Crystal record: Rb5Mn2FeO6 (I-42d)

The starting structure is that of Rb5Fe3O6 (I-42d), with the Fe on one of its sites replaced by Mn.

Method
VASP relaxed the atoms and the lattice in PBE+U, with PBE PAW potentials (O, Mn_pv, Fe_pv, Rb_sv), a 520 eV cutoff, Gaussian smearing of 0.05 eV, U = 3.9 eV on Mn d, U = 5.3 eV on Fe d and 4×4×4 k-points along the computed cell's own vectors. r2SCAN was run once at that geometry, with no U, from the same starting spins. The spins are collinear and spin–orbit coupling is left out, so no moment has an orbital part. An atom's moment is the part within a sphere round it, so the atoms' moments needn't add up to the cell's. In a test, such moments on V to Ni lay typically 0.2 to 0.4 μB from measured ordered moments. In a test, a search of spin orders like the one below ended with antiparallel spins for three in four known antiferromagnets, and with parallel ones for seven in eight ferromagnets.

Computing times, on virtual CPUs of a shared Intel Xeon server
Method | k-points | Work | Runs | Total CPU time
PBE+U (VASP) | 4×4×4 | 1 cell of 28 atoms, relaxed | 6 | 8.3 h
r2SCAN (VASP) | 4×4×4 | 1 cell of 28 atoms, fixed geometry | 1 | 2.6 h
A total includes any relaxation, mostly from another method's geometry, and further runs for band edges, spin states, other properties or references, whose cells and meshes can differ.

The PBE+U formation energy is against the pure elements, each relaxed by the same method but with no U on Mn or Fe. It includes the fitted corrections of Wang et al. (2021) that the Materials Project uses: −0.687 eV for each O, −1.668 eV for each Mn and −2.256 eV for each Fe. In a test on known compounds, such values lay typically 0.05 eV per atom from measured enthalpies, and over 0.18 in one case of ten. It doesn't show whether the crystal is stable against other compounds.

Results
Net spin moment of the 28-atom cell: PBE+U gives 10.00 μB, r2SCAN gives 10.00 μB
Formation energy: PBE+U gives −1.610 eV/atom
Volume: PBE+U gives 21.22 Å³ per atom

In PBE+U the state given has antiparallel spins that don't cancel, and a gap at the computed k-points. Its spins started with sizes of 5 μB on Mn and 5 μB on Fe. The crystal was first relaxed from a start with parallel spins, and two other patterns of signs were then tried at that geometry. The lower lay 111 meV per atom of Fe or Mn below the first state, so it was relaxed in its turn and is the one given. The first had parallel spins, with a net moment of 30.00 μB for this cell. An order that wasn't tried may lie lower. The relaxation kept the symmetry of the atoms and their starting spins. Any distortions of under 0.02 Å were then averaged out.

Structure
The crystal is tetragonal, I-42d (No. 122), with a = 8.898 Å, c = 15.013 Å. These and the sites are of the conventional cell, and the computed one has 28 atoms.

Element | Site | Position | Spin moment in PBE+U (μB) | Spin moment in r2SCAN (μB)
O | 16e | 0.0713, 0.1600, 0.4258 | −0.09 | −0.10
O | 8d | 0.0192, 3/4, 0.1250 | 0.03 | 0.07
Mn | 8d | 1/4, 0.2618, 0.3750 | 4.41 | 4.23
Fe | 4b | 0, 0, 1/2 | −4.11 | −3.85
Rb | 4a | 0, 0, 0 | 0.01 | 0.01
Rb | 8c | 0, 0, 0.2425 | 0.00 | 0.00
Rb | 8d | 0.2909, 1/4, 0.1250 | 0.01 | 0.01